Relaxed structures: AlP

Films of AlP with (11-20) faces were cut to different thicknesses. Each has the bulk's composition, and bare surfaces. The in-plane lattice was held at the bulk's, and all atoms relaxed.

The (11-20) surface of AlP (P63mc), 3.9 Å film, relaxed in PBEsol (Quantum ESPRESSO):
8
Lattice="6.3358 0 0 0 6.6843 0 0 0 14.9296" pbc="T T F"
P 4.08 1.086 6.324
P 0.912 5.599 6.324
Al 6.216 0.798 7.161
Al 3.048 5.886 7.161
Al 3.048 2.544 7.769
Al 6.216 4.14 7.769
P 0.912 2.256 8.605
P 4.08 4.428 8.605

The (11-20) surface of AlP (P63mc), 5.8 Å film, relaxed in PBEsol (Quantum ESPRESSO):
12
Lattice="6.3358 0 0 0 6.6843 0 0 0 16.8592" pbc="T T F"
P 3.993 1.247 6.324
P 0.825 5.437 6.324
Al 6.183 0.766 6.871
Al 3.015 5.918 6.871
Al 3.315 2.149 8.43
P 0.883 2.23 8.43
Al 0.147 4.535 8.43
P 4.051 4.454 8.43
Al 6.183 0.766 9.988
Al 3.015 5.918 9.988
P 3.993 1.247 10.536
P 0.825 5.437 10.536

The (11-20) surface of AlP (P63mc), 7.7 Å film, relaxed in PBEsol (Quantum ESPRESSO):
16
Lattice="6.3358 0 0 0 6.6843 0 0 0 18.7888" pbc="T T F"
P 3.982 1.212 6.319
P 0.815 5.472 6.319
Al 6.138 0.743 6.99
Al 2.97 5.942 6.99
Al 3.268 2.196 8.33
Al 0.1 4.488 8.33
P 0.867 2.231 8.453
P 4.035 4.454 8.453
P 4.035 1.112 10.336
P 0.867 5.573 10.336
Al 0.1 1.146 10.459
Al 3.268 5.538 10.459
Al 2.97 2.599 11.799
Al 6.138 4.085 11.799
P 0.815 2.13 12.47
P 3.982 4.554 12.47

The (11-20) surface of AlP (P63mc), 9.6 Å film, relaxed in PBEsol (Quantum ESPRESSO):
20
Lattice="6.3358 0 0 0 6.6843 0 0 0 20.7184" pbc="T T F"
P 3.962 1.223 6.334
P 0.794 5.462 6.334
Al 6.12 0.74 6.97
Al 2.952 5.944 6.97
P 0.857 2.242 8.415
Al 3.254 2.19 8.361
P 4.025 4.443 8.415
Al 0.086 4.494 8.361
Al 0.071 1.125 10.359
P 4.015 1.128 10.359
P 0.847 5.557 10.359
Al 3.239 5.56 10.359
P 0.857 2.242 12.304
P 4.025 4.443 12.304
Al 3.254 2.19 12.358
Al 0.086 4.494 12.358
Al 6.12 0.74 13.748
Al 2.952 5.944 13.748
P 3.962 1.223 14.385
P 0.794 5.462 14.385
